Crystal record: RhCo4NiGa2 (R-3m)

RhCo4NiGa2 was modelled from RuCo4NiAl2 (R-3m; itself made from Co2NiAl by substitution) by replacing Al by Ga, then replacing Ru by Rh.

VASP relaxed the cell in r2SCAN, with PBE PAW potentials (Co, Ni, Ga_d, Rh_pv), a 500 eV cutoff, Gaussian smearing of 0.1 eV. A copy was also relaxed with PBEsol (VASP) and the machine-learned potential SevenNet-l3i5.

Computing times, on virtual CPUs of a shared AMD EPYC server
Method | k-points | One run
r2SCAN (VASP) | 11×11×11 | not given
PBEsol (VASP) | 11×11×11 | not given
SevenNet-l3i5 | n/a | 1.6 s on 1 CPU
PBEsol+DMFT (w2dynamics) | 10×10×10 | 17 min on 16 CPUs
One run is the wall time to compute the 8-atom cell from scratch, at fixed geometry with those k-points, plus any analysis of its bands, orbitals and charges, which differs between methods. DMFT's k-points and times are for primitive cells, which can have fewer atoms, and one run covers its bands and all the iterations of its loop.

A machine-learned potential finds that this structure, once disturbed, distorts and gains at least 67 meV per atom. r2SCAN tends to overstate a metal's moments. The density of states is a broadened average over interpolated bands, and can be 20% or more from the value at the Fermi level itself. The spins were started parallel, and another order may lie lower.

Method | Formation energy (eV/atom) | Spin moment per atom (μB) | Volume per atom (Å³) | Density of states at E_F (states/eV per atom)
r2SCAN | −0.100 | 0.95 | 11.90 | 0.53
PBEsol | −0.092 | 0.74 | 11.54 | 1.06
SevenNet-l3i5 | −0.091 | n/a | 12.04 | n/a

It has no band gap in r2SCAN, and the states at the Fermi level are mainly Co d and Rh d. Dynamical mean-field theory (PBEsol+DMFT in w2dynamics; U = 7.3 eV and J = 0.88 eV on Co d; U = 8.5 eV and J = 0.93 eV on Ni d; U = 4.5 eV and J = 0.67 eV on Rh d) describes the paramagnet at 600 K. Such results depend on U and J. The paramagnet is a metal whose quasiparticles are damped, so its mass enhancement is rough. It has a mass enhancement of 2.6 and unscreened d moments of up to 1.0 μB.

At 0 K, SevenNet-l3i5 finds almost no stiffness against one strain.

The crystal is trigonal (R-3m). Its primitive cell in POSCAR format:
RhCo4NiGa2
1.0
2.0335 3.522 0
-2.0335 3.522 0
0 -2.348 6.6468
Ga Co Ni Rh
2 4 1 1
Direct
0.249 0.249 0.7471
0.751 0.751 0.2529
0.6225 0.6225 0.8676
0.3775 0.3775 0.1324
0.1269 0.1269 0.3806
0.8731 0.8731 0.6194
0.5 0.5 0.5
0 0 0